LaLuSc2Se6 (P3m1)

This crystal was derived from LaLuSc2O6 (P3m1; itself made from La2O3 by substitution) by replacing O by Se.

PBEsol: plane-wave DFT (VASP), gave the structure
HSE06: hybrid DFT (VASP), at the PBEsol geometry

Computing times, on virtual CPUs of a shared Intel Xeon server
Method | k-points | One run
PBEsol (VASP) | 7×7×2 | 6.1 min on 1 CPU
HSE06 (VASP) | 4×4×1 | 3.2 min on 12 CPUs
One run is the wall time to compute the 10-atom cell from scratch, at fixed geometry with those k-points, plus any analysis of its bands, orbitals and charges, which differs between methods.

The crystal is trigonal (P3m1). Its primitive cell in fractional coordinates:
a, b, c = 4.4, 4.4, 14.721 Å; α, β, γ = 90°, 90°, 120°
Se 0.6667 0.3333 0.1825
Se 0.3333 0.6667 0.3231
Se 0 0 0.0022
Se 0.6667 0.3333 0.6949
Se 0.3333 0.6667 0.8358
Se 0 0 0.4875
Sc 0.6667 0.3333 0.3713
Sc 0.6667 0.3333 0.883
La 0.3333 0.6667 0.6071
Lu 0.3333 0.6667 0.1126

La has 7 Se at 2.85 to 3.37 Å; Lu has 7 Se at 2.74 to 3.10 Å; Sc has 7 Se at 2.63 to 3.09 Å.

Property | PBEsol | HSE06
Band gap (eV) | 0.81 | 1.61
Formation energy (eV/atom) | −1.611 | n/a
Volume per atom (Å³) | 24.69 | n/a
Harmonic-mean electron mass (m_e) | 0.461 | n/a
Harmonic-mean hole mass (m_e) | 0.27 | n/a

In PBEsol the gap is indirect; the valence edge is mainly Se p. mBJ in the program VASP has no result, as it failed a test of convergence. The machine-learned potential MACE-MPA-0 has no result, as it relaxes the crystal to another structure.